Trigonal KTl6VO6 from first principles

The starting structure is that of KLi6BiO6 (R-3m), with Bi replaced by V, and Li replaced by Tl.

VASP relaxed the atoms and the lattice in PBE+U, with PBE PAW potentials (O, K_sv, V_pv, Tl_d), a 520 eV cutoff, Gaussian smearing of 0.05 eV, U = 3.25 eV on V d and 3×3×3 k-points along the computed cell's own vectors. r2SCAN was run once at that geometry, with no U, from the same starting spins. The spins are collinear and spin–orbit coupling is left out, so no moment has an orbital part. An atom's moment is the part within a sphere round it, so the atoms' moments needn't add up to the cell's.

Computing times, on virtual CPUs of a shared Intel Xeon server
Method | k-points | Work | Runs | Total CPU time
PBE+U (VASP) | 3×3×3 | 1 cell of 14 atoms, relaxed | 7 | 4.6 h
r2SCAN (VASP) | 3×3×3 | 1 cell of 14 atoms, fixed geometry | 1 | 16 min
A total includes any relaxation, mostly from another method's geometry, and further runs for band edges, spin states, other properties or references, whose cells and meshes can differ.

A machine-learned potential finds that the relaxed structure, once disturbed, distorts and gains about 218 meV per atom or more. The atoms moved far, or the cell changed much in shape, as it relaxed. So its bonds may not be those of the starting structure. The PBE+U formation energy is against the pure elements, each relaxed by the same method but with no U on V. It includes the fitted corrections of Wang et al. (2021) that the Materials Project uses: −0.687 eV for each O and −1.700 eV for each V. In a test on known compounds, such values lay typically 0.05 eV per atom from measured enthalpies, and over 0.18 in one case of ten. It doesn't show whether the crystal is stable against other compounds.

The crystal is trigonal (R-3m). Its 14-atom cell in JSON:
{"lattice_angstrom": [[5.2636, 3.0389, 3.4354], [-5.2636, 3.0389, 3.4354], [0.0, -6.0779, 3.4354]], "species": ["O", "O", "O", "O", "O", "O", "K", "V", "Tl", "Tl", "Tl", "Tl", "Tl", "Tl"], "fractional": [[0.9275, 0.1939, 0.1939], [0.1939, 0.1939, 0.9275], [0.8061, 0.0725, 0.8061], [0.0725, 0.8061, 0.8061], [0.8061, 0.8061, 0.0725], [0.1939, 0.9275, 0.1939], [0.5, 0.5, 0.5], [0.0, 0.0, 0.0], [0.3209, 0.6791, 0.0], [0.0, 0.3209, 0.6791], [0.3209, 0.0, 0.6791], [0.0, 0.6791, 0.3209], [0.6791, 0.3209, 0.0], [0.6791, 0.0, 0.3209]]}

Spin moments in μB, in the same order of atoms:
PBE+U: 0.00 0.00 0.00 0.00 0.00 0.00 0.00 0.00 0.00 0.00 0.00 0.00 0.00 0.00
r2SCAN: 0.00 0.00 0.00 0.00 0.00 0.00 0.00 0.00 0.00 0.00 0.00 0.00 0.00 0.00

Property | Method and value
Net spin moment of the 14-atom cell | PBE+U gives 0.00 μB, r2SCAN gives 0.00 μB
Formation energy | PBE+U gives −1.080 eV/atom
Volume | PBE+U gives 23.55 Å³ per atom

In PBE+U the state given has no atom with a moment of 0.1 μB or more, and a gap at the computed k-points. Its spins started with sizes of 3 μB on V. The crystal was first relaxed from a start with parallel spins, and two other patterns of signs were then tried at that geometry. Both ended with much the same moments as the first. An order that wasn't tried may lie lower. The relaxation kept the symmetry of the atoms and their starting spins. Any distortions of under 0.02 Å were then averaged out.